Relaxed structures: CuCNS

A uniaxial stress strained CuCNS along [1-100]. Positive strain is tensile. Indices refer to the conventional cell of the ordered crystal (P63mc). The atoms and the rest of the lattice relaxed, so that the only stress is the imposed one.

CuCNS (P63mc), relaxed in WC (Quantum ESPRESSO) (doubtful):
{"group": "P6_3mc", "cell": {"a": 3.757, "c": 10.87}, "sites": [["C", "2b", "1/3", "2/3", 0.7197], ["Cu", "2b", "1/3", "2/3", 0.9996], ["N", "2b", "1/3", "2/3", 0.8279], ["S", "2b", "1/3", "2/3", 0.5666]]}

CuCNS (P63mc), -0.8% uniaxial strain along [1-100], relaxed in PBEsol (VASP):
{"group": "Cmc2_1", "cell": {"a": 3.778, "b": 6.464, "c": 10.87}, "sites": [["C", "4a", 0, 0.3321, 0.2803], ["Cu", "4a", 0, 0.333, 0.0007], ["N", "4a", 0, 0.3324, 0.1722], ["S", "4a", 0, 0.3315, 0.4329]]}

CuCNS (P63mc), -1.6% uniaxial strain along [1-100], relaxed in PBEsol (VASP):
{"group": "Cmc2_1", "cell": {"a": 3.796, "b": 6.412, "c": 10.877}, "sites": [["C", "4a", 0, 0.3304, 0.2803], ["Cu", "4a", 0, 0.3334, 0.0009], ["N", "4a", 0, 0.3314, 0.1722], ["S", "4a", 0, 0.3289, 0.4328]]}

CuCNS (P63mc), -2.4% uniaxial strain along [1-100], relaxed in PBEsol (VASP):
{"group": "Cmc2_1", "cell": {"a": 3.813, "b": 6.36, "c": 10.883}, "sites": [["C", "4a", 0, 0.3288, 0.2802], ["Cu", "4a", 0, 0.3337, 0.0011], ["N", "4a", 0, 0.3305, 0.1723], ["S", "4a", 0, 0.3264, 0.4326]]}

CuCNS (P63mc), -2.4% uniaxial strain along [1-100], relaxed in WC (Quantum ESPRESSO) (doubtful):
{"group": "Cmc2_1", "cell": {"a": 3.807, "b": 6.359, "c": 10.888}, "sites": [["C", "4a", 0, 0.3288, 0.2801], ["Cu", "4a", 0, 0.3343, 0.0009], ["N", "4a", 0, 0.3308, 0.1721], ["S", "4a", 0, 0.3261, 0.433]]}

CuCNS (P63mc), -2.4% uniaxial strain along [1-100], other dimensions held, relaxed in PBEsol (VASP):
{"group": "Cmc2_1", "cell": {"a": 3.762, "b": 6.36, "c": 10.863}, "sites": [["C", "4a", 0, 0.3304, 0.2802], ["Cu", "4a", 0, 0.3334, 0.0011], ["N", "4a", 0, 0.3315, 0.1721], ["S", "4a", 0, 0.3289, 0.4327]]}
